Relaxed structures: Sc3InN

In Sc3InN, every In atom was replaced by Al or Y. Each began in the structure of Sc3InN, and the atoms and the lattice relaxed within its symmetry.

Sc3InN (Pm-3m), relaxed in PBE (VASP):
{"group": "Pm-3m", "cell": {"a": 4.474}, "sites": [["In", "1a", 0, 0, 0], ["N", "1b", 0.5, 0.5, 0.5], ["Sc", "3c", 0, 0.5, 0.5]]}

Sc3AlN (Pm-3m), relaxed in PBE (VASP):
{"group": "Pm-3m", "cell": {"a": 4.42}, "sites": [["Al", "1a", 0, 0, 0], ["N", "1b", 0.5, 0.5, 0.5], ["Sc", "3c", 0, 0.5, 0.5]]}

Sc3YN (Pm-3m), relaxed in LDA (Quantum ESPRESSO):
{"group": "Pm-3m", "cell": {"a": 4.519}, "sites": [["N", "1b", 0.5, 0.5, 0.5], ["Sc", "3c", 0, 0.5, 0.5], ["Y", "1a", 0, 0, 0]]}

Sc3YN (Pm-3m), relaxed in r2SCAN (VASP):
{"group": "Pm-3m", "cell": {"a": 4.653}, "sites": [["N", "1b", 0.5, 0.5, 0.5], ["Sc", "3c", 0, 0.5, 0.5], ["Y", "1a", 0, 0, 0]]}

Sc3YN (Pm-3m), held on the lattice of Sc3InN, relaxed in PBE (VASP):
{"group": "Pm-3m", "cell": {"a": 4.474}, "sites": [["N", "1b", 0.5, 0.5, 0.5], ["Sc", "3c", 0, 0.5, 0.5], ["Y", "1a", 0, 0, 0]]}

Sc3YN (Pm-3m), held on the lattice of Sc3InN, relaxed in r2SCAN (VASP):
{"group": "Pm-3m", "cell": {"a": 4.464}, "sites": [["N", "1b", 0.5, 0.5, 0.5], ["Sc", "3c", 0, 0.5, 0.5], ["Y", "1a", 0, 0, 0]]}
